Crystal record: Sc3Cd2InO8 (Cm)

The starting structure is that of InGaZnO4 (R3m), with Zn replaced by Cd and Ga replaced by Sc and half of the In replaced by Sc in one ordered arrangement.

Structure relaxed by r2SCAN in our DFT code. Relaxed separately: PBEsol (our DFT code) and the machine-learned potential MACE-MPA-0+D3(BJ).

Computing times, on virtual CPUs of a shared AMD EPYC server
Method | k-points | One run
r2SCAN (our DFT code) | 7×4×7 | 2.7 min on 1 CPU
r2SCAN (VASP) | 7×4×7 | not given
PBEsol (our DFT code) | 7×4×7 | 1.8 min on 1 CPU
r2SCAN+D3(BJ) (our DFT code) | 7×4×7 | 1.8 min on 1 CPU
TASK (VASP) | 7×4×7 | not given
HSE06 (our DFT code) | 4×2×4 | 2.1 min on 1 CPU
MACE-MPA-0+D3(BJ) | n/a | under 1 s on 1 CPU
One run is the wall time to compute the 14-atom cell from scratch, at fixed geometry with those k-points, plus any analysis of its bands, orbitals and charges, which differs between methods. Semilocal runs correct the energies, forces and stresses of HSE06 (our DFT code) for a coarse k-mesh, and a single run's time leaves them out.

data_Sc3Cd2InO8
_symmetry_space_group_name_H-M 'Cm'
_symmetry_Int_Tables_number 8
_cell_length_a 18.502
_cell_length_b 3.434
_cell_length_c 5.99
_cell_angle_alpha 90
_cell_angle_beta 95.96
_cell_angle_gamma 90
loop_
_atom_site_label
_atom_site_fract_x
_atom_site_fract_y
_atom_site_fract_z
O1 0.546 0 0.841
O2 0.9392 0 0.6431
O3 0.8263 0 0.9408
O4 0.7119 0 0.5692
O5 0.0438 0 0.356
O6 0.4391 0 0.1477
O7 0.3306 0 0.4421
O8 0.2109 0 0.0755
Sc1 0.8245 0 0.6079
Sc2 0.3238 0 0.1075
Sc3 0.4866 0 0.4948
Cd1 0.6639 0 0.8875
Cd2 0.1609 0 0.3901
In1 0.9924 0 0.9968

Cd has 4 O at 2.15 to 2.19 Å; In has 6 O at 2.22 to 2.26 Å.

Method | Formation energy (eV/atom) | Bulk modulus (GPa) | Shear modulus (GPa)
r2SCAN | −2.642 | n/a | n/a
PBEsol | −2.439 | 147 | 35
MACE-MPA-0+D3(BJ) | −2.587 | 137 | 32

At 0 K, PBEsol finds no imaginary vibration at the zone centre.